Crystal record: La2Ni3Ga9 (Cmcm)

The starting structure is that of Er2Rh3Ga9 (Cmcm), with Rh replaced by Ni, and Er replaced by La.

Method
VASP relaxed the atoms and the lattice in PBE, with PBE PAW potentials (Ni_pv, Ga_d, La), a 520 eV cutoff, Gaussian smearing of 0.1 eV and 4×4×3 k-points along the computed cell's own vectors. The spins are collinear and spin–orbit coupling is left out, so no moment has an orbital part. An atom's moment is the part within a sphere round it, so the atoms' moments needn't add up to the cell's.

Computing times, on virtual CPUs of a shared server
Method | k-points | Work | Runs | Total CPU time
PBE (VASP) | 4×4×3 | 1 cell of 28 atoms, relaxed | 4 | 10 h
A total includes any relaxation, mostly from another method's geometry, and further runs for band edges, spin states, other properties or references, whose cells and meshes can differ.

The PBE formation energy is against the pure elements, each relaxed by the same method, and has no fitted corrections. In a test on known compounds, such values lay typically 0.05 eV per atom from measured enthalpies, and over 0.18 in one case of ten. It doesn't show whether the crystal is stable against other compounds.

Structure
The crystal is orthorhombic (Cmcm). Its 28-atom cell in POSCAR format:
La2Ni3Ga9
1.0
6.5518 -3.8023 0
6.5518 3.8023 0
0 0 9.7197
Ni Ga La
6 18 4
Direct
0.6692 0.6692 0
0.3308 0.3308 0
0.3308 0.3308 0.5
0.6692 0.6692 0.5
0 0 0
0 0 0.5
0.8715 0.1285 0.25
0.1285 0.8715 0.75
0.6661 0.0055 0.0684
0.3339 0.9945 0.9316
0.3339 0.9945 0.5684
0.9945 0.3339 0.4316
0.6661 0.0055 0.4316
0.0055 0.6661 0.5684
0.0055 0.6661 0.9316
0.9945 0.3339 0.0684
0.6635 0.3365 0.555
0.3365 0.6635 0.445
0.3365 0.6635 0.055
0.6635 0.3365 0.945
0.4568 0.3376 0.25
0.5432 0.6624 0.75
0.6624 0.5432 0.25
0.3376 0.4568 0.75
0.3326 0.9975 0.25
0.6674 0.0025 0.75
0.0025 0.6674 0.25
0.9975 0.3326 0.75

Spin moments in μB, in the same order of atoms:
PBE: 0.00 0.00 0.00 0.00 0.00 0.00 0.00 0.00 0.00 0.00 0.00 0.00 0.00 0.00 0.00 0.00 0.00 0.00 0.00 0.00 0.00 0.00 0.00 0.00 0.00 0.00 0.00 0.00

Results
Net spin moment of the 28-atom cell: PBE gives 0.00 μB
Formation energy: PBE gives −0.490 eV/atom
Volume: PBE gives 17.30 Å³ per atom

In PBE the state given has no atom with a moment of 0.1 μB or more, and no gap or one of under 0.1 eV. Its spins started with sizes of 1.5 μB on Ni. The crystal was first relaxed from a start with parallel spins, and two other patterns of signs were then tried at that geometry. Both ended with much the same moments as the first. An order that wasn't tried may lie lower. The relaxation kept the symmetry of the atoms and their starting spins. Any distortions of under 0.02 Å were then averaged out.